Relaxed structures: TiC

Shear strain was applied to TiC between [110] and [001]. The strain is the decrease of the right angle between them, in hundredths of a radian. Only the atoms relaxed in the strained cells.

TiC (Fm-3m), +1.12% shear strain between [110] and [001], relaxed in PBEsol (our DFT code):
{"group": "C2/m", "cell": {"a": 5.23, "b": 3.036, "c": 3.036, "beta": 124.84}, "sites": [["C", "2d", 0, 0.5, 0.5], ["Ti", "2a", 0, 0, 0]]}

TiC (Fm-3m), +1.12% shear strain between [110] and [001], relaxed in PBE (VASP):
{"group": "C2/m", "cell": {"a": 5.282, "b": 3.066, "c": 3.066, "beta": 124.84}, "sites": [["C", "2d", 0, 0.5, 0.5], ["Ti", "2a", 0, 0, 0]]}

TiC (Fm-3m), +2.25% shear strain between [110] and [001], relaxed in PBEsol (our DFT code):
{"group": "C2/m", "cell": {"a": 5.202, "b": 3.036, "c": 3.036, "beta": 124.4}, "sites": [["C", "2d", 0, 0.5, 0.5], ["Ti", "2a", 0, 0, 0]]}

TiC (Fm-3m), +2.25% shear strain between [110] and [001], relaxed in PBE (VASP):
{"group": "C2/m", "cell": {"a": 5.254, "b": 3.066, "c": 3.066, "beta": 124.4}, "sites": [["C", "2d", 0, 0.5, 0.5], ["Ti", "2a", 0, 0, 0]]}

TiC (Fm-3m), +3.38% shear strain between [110] and [001], relaxed in PBEsol (our DFT code):
{"group": "C2/m", "cell": {"a": 5.174, "b": 3.036, "c": 3.036, "beta": 123.97}, "sites": [["C", "2d", 0, 0.5, 0.5], ["Ti", "2a", 0, 0, 0]]}

TiC (Fm-3m), +3.38% shear strain between [110] and [001], relaxed in PBE (VASP):
{"group": "C2/m", "cell": {"a": 5.226, "b": 3.066, "c": 3.066, "beta": 123.97}, "sites": [["C", "2d", 0, 0.5, 0.5], ["Ti", "2a", 0, 0, 0]]}

TiC (Fm-3m), +3.38% shear strain between [110] and [001], relaxed in r2SCAN (our DFT code):
{"group": "C2/m", "cell": {"a": 5.216, "b": 3.06, "c": 3.061, "beta": 123.97}, "sites": [["C", "2d", 0, 0.5, 0.5], ["Ti", "2a", 0, 0, 0]]}

TiC (Fm-3m), +3.38% shear strain between [110] and [001], relaxed in vdW-DF-cx (SIESTA):
{"group": "C2/m", "cell": {"a": 5.197, "b": 3.049, "c": 3.049, "beta": 123.97}, "sites": [["C", "2d", 0, 0.5, 0.5], ["Ti", "2a", 0, 0, 0]]}
